MnVS3 (C2/m)

This crystal was modelled from MnPS3 (C2/m) by replacing P by V.

Method
VASP relaxed the cell in rev-vdW-DF2, with PBE PAW potentials (S, V_sv, Mn_pv), a 500 eV cutoff, Gaussian smearing of 0.02 eV.

Computing times, on virtual CPUs of a shared server
Method | k-points | One run
rev-vdW-DF2 (VASP) | 5×5×4 | 2.6 min on 8 CPUs
One run is the wall time to compute the 10-atom cell from scratch, at fixed geometry with those k-points, plus any analysis of its bands, orbitals and charges, which differs between methods.

An atom moved by 1.1 Å as the cell relaxed, so its bonds may not be those that it was built with. The formation energy's elemental references include antiferromagnetic fcc Mn and the S8 molecule. Bulk MnVS3 was computed with one antiparallel order, which can lower its symmetry. At its relaxed geometry under rev-vdW-DF2, the parallel order ends about 60 meV per magnetic atom higher, and no other order was tried.

Structure
The crystal is monoclinic (C2/m). Its primitive cell in POSCAR format:
MnVS3
1.0
3.0454 -5.3258 0.0152
3.0454 5.3258 0.0152
-1.978 0 5.8163
V S Mn
2 6 2
Direct
0.1408 0.1408 0.3644
0.8592 0.8592 0.6356
0.4291 0.086 0.2438
0.914 0.5709 0.7562
0.2459 0.2459 0.7514
0.7541 0.7541 0.2486
0.5709 0.914 0.7562
0.086 0.4291 0.2438
0.3242 0.6758 0
0.6758 0.3242 0

Mn has 6 S at 2.41 to 2.60 Å.

Properties
Band gap (eV): rev-vdW-DF2 gives 0.13
Formation energy (eV/atom): rev-vdW-DF2 gives −0.736
Volume per atom (Å³): rev-vdW-DF2 gives 18.90

Local-orbital LDA in the program SIESTA disagrees on the volume per atom, giving 17.20 Å³.